Relaxed structures: Ta2WTiC4

Films of Ta2WTiC4 with (100) faces were cut to different thicknesses. Each has the bulk's composition, and bare surfaces. The in-plane lattice was held at the bulk's, and all atoms relaxed.

Ta2WTiC4 (I-4m2), relaxed in r2SCAN:
{"group": "I-4m2", "cell": {"a": 4.407, "c": 8.784}, "sites": [["C", "4e", 0, 0, 0.2506], ["C", "4f", 0, 0.5, 0.5029], ["Ta", "2b", 0, 0, 0.5], ["Ta", "2c", 0, 0.5, 0.25], ["Ti", "2d", 0, 0.5, 0.75], ["W", "2a", 0, 0, 0]]}

Ta2WTiC4 (I-4m2), relaxed in PBEsol:
{"group": "I-4m2", "cell": {"a": 4.382, "c": 8.737}, "sites": [["C", "4e", 0, 0, 0.25], ["C", "4f", 0, 0.5, 0.5032], ["Ta", "2b", 0, 0, 0.5], ["Ta", "2c", 0, 0.5, 0.25], ["Ti", "2d", 0, 0.5, 0.75], ["W", "2a", 0, 0, 0]]}

The (100) surface of Ta2WTiC4 (I-4m2), 4.4 Å film, relaxed in r2SCAN:
16
Lattice="8.7845 0 0 0 4.4063 0 0 0 15.19" pbc="T T F"
C 8.759 0 6.416
C 2.212 2.203 6.443
C 4.416 0 6.484
Ta 2.225 0 6.561
Ti 6.566 0 6.573
Ta 0.025 2.203 6.571
C 6.569 2.203 6.568
W 4.367 2.203 6.682
W 8.76 0 8.508
C 2.176 0 8.622
Ta 4.417 0 8.619
Ti 2.173 2.203 8.617
Ta 6.617 2.203 8.629
C 6.605 0 8.747
C 0.023 2.203 8.706
C 4.366 2.203 8.774

The (100) surface of Ta2WTiC4 (I-4m2), 4.4 Å film, relaxed in PBEsol:
16
Lattice="8.7374 0 0 0 4.3823 0 0 0 15.19" pbc="T T F"
C 8.71 0 6.436
C 2.203 2.191 6.435
C 4.395 0 6.49
C 6.532 2.191 6.548
Ta 2.212 0 6.567
Ti 6.529 0 6.585
Ta 0.017 2.191 6.571
W 4.352 2.191 6.676
W 8.72 0 8.514
C 2.163 0 8.642
Ta 4.386 0 8.619
Ti 2.16 2.191 8.605
Ta 6.581 2.191 8.623
C 0.026 2.191 8.7
C 6.572 0 8.755
C 4.341 2.191 8.754

The (100) surface of Ta2WTiC4 (I-4m2), 6.6 Å film, relaxed in r2SCAN:
24
Lattice="8.7845 0 0 0 4.4063 0 0 0 17.3801" pbc="T T F"
C 4.399 0 6.416
C 8.773 0 6.377
C 2.204 2.203 6.429
C 6.577 2.203 6.431
Ta 2.19 0 6.633
Ti 6.602 0 6.597
Ta 8.768 2.203 6.609
W 4.41 2.203 6.693
C 2.191 0 8.69
Ta 4.457 0 8.69
C 6.594 0 8.69
W 8.722 0 8.69
C 0.02 2.203 8.69
Ti 2.183 2.203 8.69
C 4.37 2.203 8.69
Ta 6.601 2.203 8.69
Ta 2.19 0 10.747
W 4.41 2.203 10.687
Ti 6.602 0 10.783
Ta 8.768 2.203 10.771
C 6.577 2.203 10.949
C 4.399 0 10.964
C 8.773 0 11.003
C 2.204 2.203 10.951

The (100) surface of Ta2WTiC4 (I-4m2), 6.6 Å film, relaxed in PBEsol:
24
Lattice="8.7374 0 0 0 4.3823 0 0 0 17.3801" pbc="T T F"
C 4.384 0 6.422
C 8.722 0 6.396
C 2.196 2.191 6.434
C 6.537 2.191 6.441
Ta 2.182 0 6.639
Ti 6.557 0 6.611
Ta 8.724 2.191 6.617
W 4.386 2.191 6.691
C 2.175 0 8.69
Ta 4.412 0 8.69
C 6.561 0 8.69
W 8.693 0 8.69
C 0.022 2.191 8.69
Ti 2.173 2.191 8.69
C 4.346 2.191 8.69
Ta 6.566 2.191 8.69
Ta 2.182 0 10.741
W 4.386 2.191 10.689
Ti 6.557 0 10.769
Ta 8.724 2.191 10.763
C 2.196 2.191 10.946
C 6.537 2.191 10.939
C 4.384 0 10.958
C 8.722 0 10.984

The (100) surface of Ta2WTiC4 (I-4m2), 8.8 Å film, relaxed in r2SCAN:
32
Lattice="8.7845 0 0 0 4.4063 0 0 0 19.5701" pbc="T T F"
C 4.414 0 6.449
C 2.213 2.203 6.39
C 6.566 2.203 6.443
C 8.765 0 6.453
Ta 2.209 0 6.606
Ti 6.576 0 6.6
Ta 8.77 2.203 6.588
W 4.41 2.203 6.67
C 2.195 0 8.632
C 0.03 2.203 8.612
C 4.368 2.203 8.633
C 6.586 0 8.667
Ti 2.181 2.203 8.74
Ta 4.427 0 8.752
W 8.741 0 8.772
Ta 6.61 2.203 8.761
Ta 2.218 0 10.809
Ti 6.573 0 10.83
Ta 0.035 2.203 10.818
W 4.348 2.203 10.798
C 8.76 0 10.937
C 2.194 2.203 10.903
C 6.587 2.203 10.938
C 4.423 0 10.958
W 0.018 0 12.9
Ta 4.378 0 12.982
Ti 2.184 2.203 12.97
Ta 6.601 2.203 12.964
C 2.174 0 13.127
C 0.021 2.203 13.121
C 4.372 2.203 13.117
C 6.606 0 13.18

The (100) surface of Ta2WTiC4 (I-4m2), 8.8 Å film, relaxed in PBEsol:
32
Lattice="8.7374 0 0 0 4.3823 0 0 0 19.5701" pbc="T T F"
C 2.202 2.191 6.404
C 4.392 0 6.456
C 8.715 0 6.474
C 6.531 2.191 6.459
Ta 2.196 0 6.617
Ti 6.542 0 6.62
Ta 8.726 2.191 6.605
W 4.383 2.191 6.677
C 2.18 0 8.643
C 0.031 2.191 8.629
C 4.342 2.191 8.646
Ta 4.398 0 8.75
C 6.555 0 8.679
Ti 2.175 2.191 8.745
W 8.702 0 8.762
Ta 6.568 2.191 8.761
Ta 2.199 0 10.809
Ti 6.544 0 10.825
Ta 0.029 2.191 10.821
W 4.333 2.191 10.808
C 4.4 0 10.942
C 8.711 0 10.924
C 2.186 2.191 10.891
C 6.549 2.191 10.928
W 0.014 0 12.893
Ti 2.173 2.191 12.95
Ta 4.357 0 12.965
Ta 6.565 2.191 12.953
C 2.162 0 13.111
C 0.023 2.191 13.115
C 4.346 2.191 13.097
C 6.571 0 13.166

The (100) surface of Ta2WTiC4 (I-4m2), 11.0 Å film, relaxed in r2SCAN:
40
Lattice="8.7845 0 0 0 4.4063 0 0 0 21.7601" pbc="T T F"
C 4.404 0 6.407
C 8.77 0 6.377
C 2.211 2.203 6.446
C 6.57 2.203 6.451
Ta 2.204 0 6.601
Ti 6.587 0 6.563
Ta 8.775 2.203 6.586
W 4.402 2.203 6.674
C 2.196 0 8.659
Ta 4.437 0 8.695
C 6.588 0 8.672
W 8.736 0 8.656
C 0.026 2.203 8.662
Ti 2.187 2.203 8.716
C 4.367 2.203 8.705
Ta 6.6 2.203 8.695
Ta 2.182 0 10.88
C 4.41 0 10.88
Ti 6.614 0 10.88
C 8.761 0 10.88
C 2.184 2.203 10.88
W 4.388 2.203 10.88
C 6.602 2.203 10.88
Ta 8.783 2.203 10.88
Ti 2.187 2.203 13.044
C 2.196 0 13.101
Ta 4.437 0 13.065
C 6.588 0 13.088
W 8.736 0 13.104
C 0.026 2.203 13.098
C 4.367 2.203 13.055
Ta 6.6 2.203 13.065
W 4.402 2.203 15.086
Ta 2.204 0 15.16
Ti 6.587 0 15.197
Ta 8.775 2.203 15.174
C 2.211 2.203 15.314
C 6.57 2.203 15.309
C 4.404 0 15.353
C 8.77 0 15.383

The (100) surface of Ta2WTiC4 (I-4m2), 11.0 Å film, relaxed in PBEsol:
40
Lattice="8.7374 0 0 0 4.3823 0 0 0 21.7601" pbc="T T F"
C 4.385 0 6.424
C 8.719 0 6.409
C 2.2 2.191 6.463
C 6.534 2.191 6.47
Ta 2.193 0 6.617
Ti 6.55 0 6.591
Ta 8.729 2.191 6.607
W 4.377 2.191 6.689
C 2.18 0 8.674
Ta 4.402 0 8.708
C 6.557 0 8.687
W 8.702 0 8.678
C 0.027 2.191 8.676
Ti 2.176 2.191 8.723
C 4.342 2.191 8.715
Ta 6.563 2.191 8.706
Ta 2.173 0 10.88
C 4.392 0 10.88
Ti 6.573 0 10.88
C 8.711 0 10.88
C 2.179 2.191 10.88
W 4.366 2.191 10.88
C 6.56 2.191 10.88
Ta 8.736 2.191 10.88
Ti 2.176 2.191 13.037
C 4.342 2.191 13.046
C 2.18 0 13.086
Ta 4.402 0 13.052
C 6.557 0 13.074
W 8.702 0 13.082
C 0.027 2.191 13.084
Ta 6.563 2.191 13.054
Ta 2.193 0 15.143
W 4.377 2.191 15.071
Ti 6.55 0 15.169
Ta 8.729 2.191 15.153
C 4.385 0 15.336
C 2.2 2.191 15.298
C 6.534 2.191 15.29
C 8.719 0 15.351
